Computed properties of NiPdSi2O8 (Imm2)

This crystal was modelled from PdSnO4 (I41md) by replacing 50% of the Pd by Ni in an ordered pattern, then replacing Sn by Si.

We optimised the atoms and lattice with plane-wave r2SCAN in VASP, keeping the symmetry. For comparison we relaxed it with PBEsol (VASP) and the machine-learned potential PET-MAD-S 1.6.

Computing times, on virtual CPUs of a shared Intel Xeon server
Method | k-points | One run
r2SCAN (VASP) | 7×7×7 | not given
PBEsol (VASP) | 7×7×7 | not given
TM (VASP) | 7×7×7 | not given
HSE06 (VASP) | 6×6×6 | not given
PET-MAD-S 1.6 | n/a | 1.3 s on 1 CPU
PBEsol+DMFT (w2dynamics) | 8×8×8 | 13 min on 8 CPUs
One run is the wall time to compute the 12-atom cell from scratch, at fixed geometry with those k-points, plus any analysis of its bands, orbitals and charges, which differs between methods. HSE06 (VASP) takes its exact exchange from every second k-point along each axis. DMFT's k-points and times are for primitive cells, which can have fewer atoms, and one run covers its bands and all the iterations of its loop.

The properties listed below are for a state with no moment on Ni. The density of states is a broadened average over interpolated bands, and can be 20% or more from the value at the Fermi level itself. A review of the runs doubts the density of states, as the average over energy may be far from the value at the Fermi level itself, and can even change the other way.

Orthorhombic, Imm2 (No. 44), with a = 6.039 Å, b = 6.097 Å, c = 5.674 Å
O 4c (0.305, 0, 0.275), 4d (0, 0.183, 0.515), 4c (0.301, 0, 0.730), 4d (0, 0.193, 0.990)
Ni 2a (0, 0, 0.255)
Pd 2b (1/2, 0, 0.002)
Si 2a (0, 0, 0.758), 2b (0, 1/2, 0.006)

Method | Formation energy (eV/atom) | Volume per atom (Å³) | Bulk modulus (GPa) | Density of states within 0.4 eV of E_F (states/eV per atom)
r2SCAN | −1.739 | 8.70 | n/a | 0.19
PBEsol | −1.656 | 8.71 | n/a | 0.31
PET-MAD-S 1.6 | n/a | 8.71 | 262 | n/a

It has no band gap in r2SCAN. Dynamical mean-field theory (PBEsol+DMFT in w2dynamics; U = 8.9 eV and J = 0.93 eV on Ni d; U = 5.2 eV and J = 0.7 eV on Pd d; a static U of 8 eV on O p) describes the paramagnet at 600 K. Such results depend on U and J, and a gap is typically 0.6 eV off. The paramagnet is an insulator, whose states are 39% Ni and Pd d just below the gap and 52% just above. It has a gap of about 0.7 eV and no large unscreened d moment.

At 0 K, PET-MAD-S 1.6 finds no imaginary vibration at the zone centre.